Crystal record: Mg3Pd6AgAu2 (C2/m)

Mg3Pd6AgAu2 was derived from MgPd2Ag (P4/mmm) by replacing 66.7% of the Ag by Au in an ordered pattern.

How was it computed?
r2SCAN: meta-GGA DFT, gave the structure
PBEsol: plane-wave DFT, relaxed for itself
PET-OMAD-S: machine-learned potential, relaxed for itself
r2SCAN+D3(BJ): meta-GGA DFT, relaxed for itself

Computing times, on virtual CPUs of a shared AMD EPYC server
Method | k-points | One run
r2SCAN | 7×7×5 | 3.3 min on 1 CPU
PBEsol | 7×7×5 | 1.9 min on 1 CPU
r2SCAN+D3(BJ) | 7×7×5 | 71 s on 2 CPUs
PET-OMAD-S | n/a | under 1 s on 1 CPU
One run is the wall time to compute the 12-atom cell from scratch, at fixed geometry with those k-points, plus any analysis of its bands, orbitals and charges, which differs between methods.

The density of states is a broadened average over interpolated bands, and can be 20% or more from the value at the Fermi level itself.

Where are the atoms?
{"space_group": "C2/m (No. 12)", "abc_angstrom": [9.493, 5.807, 6.916], "angles": [90, 94.93, 90], "sites": [["Mg", "4i", 0.331, 0, 0.3358], ["Mg", "2a", 0, 0, 0], ["Pd", "8j", 0.0815, 0.25, 0.3328], ["Pd", "4e", 0.25, 0.25, 0], ["Au", "4i", 0.1683, 0, 0.6683], ["Ag", "2b", 0, 0.5, 0]]}

What does the calculation predict?
Property | r2SCAN | PBEsol | PET-OMAD-S | r2SCAN+D3(BJ)
Formation energy (eV/atom) | −0.514 | −0.501 | −0.507 | −0.523
Volume per atom (Å³) | 15.83 | 15.50 | 15.46 | 15.50
Bulk modulus (GPa) | n/a | 143 | 136 | n/a
Density of states within 0.4 eV of E_F (states/eV per atom) | 0.39 | 0.50 | n/a | 0.39
Shear modulus (GPa) | n/a | 48 | 52 | n/a
Debye temperature from elasticity (K) | n/a | 284 | 294 | n/a

It has no band gap in r2SCAN. The force field EAM disagrees on the shear modulus, giving 31 GPa.

What is known of its stability?
At 0 K, r2SCAN finds no imaginary vibration at the zone centre.